Relaxed structures: CdHgSSe

The amount of As in CdHgSSe was varied, by putting it in place of one Se atom in cells of 28 and 16 atoms. In each cell the atoms and the lattice relaxed.

CdHgSSe (R3m), relaxed in PBE (VASP):
{"group": "R3m", "cell": {"a": 4.318, "c": 21.111}, "sites": [["Cd", "3a", 0, 0, 0.5031], ["Hg", "3a", 0, 0, 0.9969], ["S", "3a", 0, 0, 0.6249], ["Se", "3a", 0, 0, 0.1251]]}

CdHgSSe (R3m), relaxed in rev-vdW-DF2 (CP2K):
{"group": "R3m", "cell": {"a": 4.31, "c": 21.064}, "sites": [["Cd", "3a", 0, 0, 0.4968], ["Hg", "3a", 0, 0, 0.0033], ["S", "3a", 0, 0, 0.3752], ["Se", "3a", 0, 0, 0.8747]]}

As substituting for Se in CdHgSSe (R3m), 14.3% As, relaxed in PBE (VASP):
{"group": "R3", "cell": {"a": 11.391, "c": 21.204}, "sites": [["As", "3a", 0, 0, 0.1555], ["Cd", "3a", 0, 0, 0.7821], ["Cd", "9b", 0.047, 0.8083, 0.4498], ["Cd", "9b", 0.1431, 0.4289, 0.7818], ["Hg", "3a", 0, 0, 0.2758], ["Hg", "9b", 0.0464, 0.8079, 0.9573], ["Hg", "9b", 0.1463, 0.4254, 0.2898], ["S", "3a", 0, 0, 0.6612], ["S", "9b", 0.0456, 0.8104, 0.3291], ["S", "9b", 0.1404, 0.4261, 0.6604], ["Se", "9b", 0.0481, 0.8106, 0.8286], ["Se", "9b", 0.1428, 0.4289, 0.1617]]}

As substituting for Se in CdHgSSe (R3m), 14.3% As, relaxed in rev-vdW-DF2 (CP2K):
{"group": "R3", "cell": {"a": 11.363, "c": 21.177}, "sites": [["As", "3a", 0, 0, 0.8452], ["Cd", "3a", 0, 0, 0.218], ["Cd", "9b", 0.048, 0.2383, 0.8853], ["Cd", "9b", 0.1417, 0.7135, 0.2166], ["Hg", "3a", 0, 0, 0.7241], ["Hg", "9b", 0.0559, 0.242, 0.3767], ["Hg", "9b", 0.1417, 0.7135, 0.7092], ["S", "3a", 0, 0, 0.3388], ["S", "9b", 0.0482, 0.2414, 0.0066], ["S", "9b", 0.1443, 0.7113, 0.3372], ["Se", "9b", 0.0471, 0.2381, 0.5049], ["Se", "9b", 0.1439, 0.7148, 0.8381]]}

As substituting for Se in CdHgSSe (R3m), 25% As, relaxed in PBE (VASP):
{"group": "R3m", "cell": {"a": 8.58, "c": 21.305}, "sites": [["As", "3a", 0, 0, 0.3693], ["Cd", "3a", 0, 0, 0.997], ["Cd", "9b", 0.1681, 0.3362, 0.3296], ["Hg", "3a", 0, 0, 0.4887], ["Hg", "9b", 0.1692, 0.3383, 0.8397], ["S", "3a", 0, 0, 0.8765], ["S", "9b", 0.17, 0.34, 0.2093], ["Se", "9b", 0.1667, 0.3335, 0.7109]]}

As substituting for Se in CdHgSSe (R3m), 25% As, relaxed in rev-vdW-DF2 (CP2K):
{"group": "R3m", "cell": {"a": 8.55, "c": 21.303}, "sites": [["As", "3a", 0, 0, 0.1338], ["Cd", "3a", 0, 0, 0.5032], ["Cd", "9b", 0.0066, 0.5033, 0.504], ["Hg", "3a", 0, 0, 0.0141], ["Hg", "9b", 0.0063, 0.5032, 0.9925], ["S", "3a", 0, 0, 0.6232], ["S", "9b", 0.0105, 0.5052, 0.624], ["Se", "9b", 0.0009, 0.5005, 0.1215]]}
